Computed properties of Sr3NiFe2O6 (P4/mmm)

Sr3NiFe2O6 was modelled from Sr3CuFe2O6 (P4/mmm; itself made from SrFeO2 by substitution) by replacing Cu by Ni.

How was it computed?
We optimised the atoms and lattice with plane-wave PBE in VASP, keeping the symmetry. For comparison we relaxed it with the machine-learned potential SevenNet-l3i5.

Computing times, on virtual CPUs of a shared server
Method | k-points | One run
PBE (VASP) | 8×8×3 | 5.2 min on 16 CPUs
SevenNet-l3i5 | n/a | 1.4 s on 1 CPU
One run is the wall time to compute the 12-atom cell from scratch, at fixed geometry with those k-points, plus any analysis of its bands, orbitals and charges, which differs between methods.

The density of states is a broadened average over interpolated bands, and can be 20% or more from the value at the Fermi level itself. PBE often misses the gap of magnetic compounds like this one. The spins were started parallel, and another order may lie lower.

What does the calculation predict?
Formation energy (eV/atom): PBE gives −1.883
Spin moment per atom (μB): PBE gives 0.60
Volume per atom (Å³): PBE gives 13.61, SevenNet-l3i5 gives 14.28
Bulk modulus (GPa): SevenNet-l3i5 gives 91
Density of states within 0.4 eV of E_F (states/eV per atom): PBE gives 0.55

It has no band gap in PBE, and the states at the Fermi level are mainly Fe d and Ni d.

What is known of its stability?
At 0 K, SevenNet-l3i5 finds no imaginary vibration in a supercell of 48 atoms.

Where are the atoms?
The crystal is tetragonal (P4/mmm). Its primitive cell in extended XYZ format, in Å:
12
Lattice="3.91 0 0 0 0 -3.91 0 10.6825 0" pbc="T T T"
O 1.955 0 0
O 0 0 -1.955
O 1.955 3.569 0
O 0 3.569 -1.955
O 1.955 7.114 0
O 0 7.114 -1.955
Fe 0 3.576 0
Fe 0 7.107 0
Ni 0 0 0
Sr 1.955 1.695 -1.955
Sr 1.955 5.341 -1.955
Sr 1.955 8.987 -1.955